Cubic Fe3NiP from first principles

This crystal was modelled from Fe3NiN (Pm-3m) by replacing N by P.

Method
Structure relaxed by PBEsol in the program Quantum ESPRESSO. Also run on that structure: r2SCAN (VASP). Relaxed separately: the machine-learned potential PET-OMat-S and LDA (VASP).

Computing times, on virtual CPUs of a shared server
Method | k-points | One run
PBEsol (Quantum ESPRESSO) | 10×10×10 | 2.6 min on 6 CPUs
LDA (VASP) | 10×10×10 | not given
r2SCAN (VASP) | 10×10×10 | not given
PET-OMat-S | n/a | under 1 s on 1 CPU
One run is the wall time to compute the 5-atom cell from scratch, at fixed geometry with those k-points, plus any analysis of its bands, orbitals and charges, which differs between methods.

A machine-learned potential finds that this structure, once disturbed, distorts and gains at least 614 meV per atom. The density of states is a broadened average over interpolated bands, and can be 20% or more from the value at the Fermi level itself. The formation energy's elemental references include orthorhombic P. Bulk Fe3NiP was computed with parallel spins. At its relaxed geometry under PBEsol, one antiparallel start ends about 80 meV per magnetic atom higher, and no other order was tried.

Properties
Property | Method and value
Formation energy (eV/atom) | PBEsol gives 0.513, PET-OMat-S gives 0.462
Spin moment per atom (μB) | PBEsol gives 1.46, r2SCAN gives 1.64, LDA gives 1.04
Volume per atom (Å³) | PBEsol gives 13.51, PET-OMat-S gives 14.08
Density of states at E_F (states/eV per atom) | PBEsol gives 1.20, r2SCAN gives 1.12, LDA gives 1.55

It has no band gap in PBEsol, and the states at the Fermi level are mainly Fe d and Ni d.

Stability
At 0 K, PET-OMat-S finds it unstable, with imaginary vibration at the zone centre (down to 137i cm⁻¹). In PBEsol it is unstable against its elements.

Structure
The crystal is cubic (Pm-3m). Its primitive cell in extended XYZ format, in Å:
5
Lattice="2.8798 0 2.8798 2.8798 0 -2.8798 0 4.0726 0" pbc="T T T"
P 2.88 2.036 0
Fe 1.44 2.036 -1.44
Fe 1.44 2.036 1.44
Fe 2.88 0 0
Ni 0 0 0